Relaxed structures: V6PN2

Shear strain was applied to V6PN2 between [11-20] and [1-100]. The strain is the decrease of the right angle between them, in hundredths of a radian. Indices refer to the conventional cell of the ordered crystal (P-31m). Only the atoms relaxed in the strained cells.

V6PN2 (P-31m), relaxed in PBEsol (VASP):
{"group": "P-31m", "cell": {"a": 5.147, "c": 4.559}, "sites": [["N", "2d", "1/3", "2/3", 0.5], ["P", "1a", 0, 0, 0], ["V", "6k", 0, 0.3706, 0.2535]]}

V6PN2 (P-31m), +2.25% shear strain between [11-20] and [1-100], relaxed in PBEsol (VASP):
{"group": "P-1", "cell": {"a": 4.559, "b": 5.097, "c": 5.147, "alpha": 119.03, "beta": 90.0, "gamma": 90.0}, "sites": [["N", "2i", 0.5, 0.3332, 0.6676], ["P", "1a", 0, 0, 0], ["V", "2i", 0.2523, 0.3695, 0.371], ["V", "2i", 0.2536, 0.9967, 0.6278], ["V", "2i", 0.2547, 0.6281, 0.9983]]}

V6PN2 (P-31m), +4.5% shear strain between [11-20] and [1-100], relaxed in PBEsol (VASP):
{"group": "P-1", "cell": {"a": 4.559, "b": 5.047, "c": 5.148, "alpha": 118.05, "beta": 90.0, "gamma": 90.0}, "sites": [["N", "2i", 0.5, 0.3329, 0.6685], ["P", "1a", 0, 0, 0], ["V", "2i", 0.2511, 0.3687, 0.3717], ["V", "2i", 0.2537, 0.9932, 0.6261], ["V", "2i", 0.256, 0.6263, 0.9962]]}

V6PN2 (P-31m), +6.75% shear strain between [11-20] and [1-100], relaxed in PBEsol (VASP):
{"group": "P-1", "cell": {"a": 4.559, "b": 4.997, "c": 5.15, "alpha": 117.07, "beta": 90.0, "gamma": 90.0}, "sites": [["N", "2i", 0.4999, 0.6676, 0.3306], ["P", "1a", 0, 0, 0], ["V", "2i", 0.2498, 0.3683, 0.3726], ["V", "2i", 0.2539, 0.9897, 0.6243], ["V", "2i", 0.2574, 0.6242, 0.994]]}
